Computed properties of RuTi3CN (Amm2)

This crystal was built from HfTi3CN (Amm2; itself made from Ti2N by substitution) by replacing Hf by Ru.

Method
r2SCAN: meta-GGA DFT (our DFT code), gave the structure
HSE06: hybrid DFT (our DFT code), relaxed for itself
PBEsol: plane-wave DFT (our DFT code), relaxed for itself
PET-MAD-S 1.6: machine-learned potential, relaxed for itself

Computing times, on virtual CPUs of a shared AMD EPYC server
Method | k-points | One run
r2SCAN (our DFT code) | 12×8×8 | 64 s on 1 CPU
r2SCAN (VASP) | 12×8×8 | not given
PBEsol (our DFT code) | 12×8×8 | 40 s on 1 CPU
r2SCAN (our DFT code, second run) | 12×8×8 | 44 s on 1 CPU
HISS (our DFT code) | 10×7×7 | 57 s on 4 CPUs
HSE06 (our DFT code) | 10×7×7 | 63 s on 4 CPUs
PET-MAD-S 1.6 | n/a | under 1 s on 1 CPU
One run is the wall time to compute the 6-atom cell from scratch, at fixed geometry with those k-points, plus any analysis of its bands, orbitals and charges, which differs between methods.

A machine-learned potential finds that this structure, once disturbed, distorts and gains at least 28 meV per atom. The formation energy's elemental references include diamond-cubic C. HSE06 tends to make a metal's bands too wide and its moments too large, so a GGA is often nearer to measurement. The density of states is a broadened average over interpolated bands, and can be 20% or more from the value at the Fermi level itself.

Properties
Property | r2SCAN | HSE06 | PBEsol | PET-MAD-S 1.6
Formation energy (eV/atom) | −0.836 | −0.818 | −0.817 | −0.830
Volume per atom (Å³) | 12.25 | 12.03 | 12.00 | 12.09
Density of states at E_F (states/eV per atom) | 0.73 | 0.49 | 0.75 | n/a
Highest phonon at Γ (cm⁻¹) | n/a | 772 | 771 | 721

It has no band gap in r2SCAN, and the states at the Fermi level are mainly Ti d and Ru d. It has none in HISS or HSE06 either.

Stability
At 0 K, PBEsol finds it unstable, with imaginary vibration at the zone centre (down to 49i cm⁻¹).

Structure
data_RuTi3CN
_symmetry_space_group_name_H-M 'Amm2'
_symmetry_Int_Tables_number 38
_cell_length_a 3.056
_cell_length_b 6.996
_cell_length_c 6.875
_cell_angle_alpha 90
_cell_angle_beta 90
_cell_angle_gamma 90
loop_
_atom_site_label
_atom_site_fract_x
_atom_site_fract_y
_atom_site_fract_z
C1 0.5 0 0.5016
N1 0 0 0.9908
Ti1 0.5 0 0.7986
Ti2 0 0.207 0.4987
Ru1 0.5 0 0.2116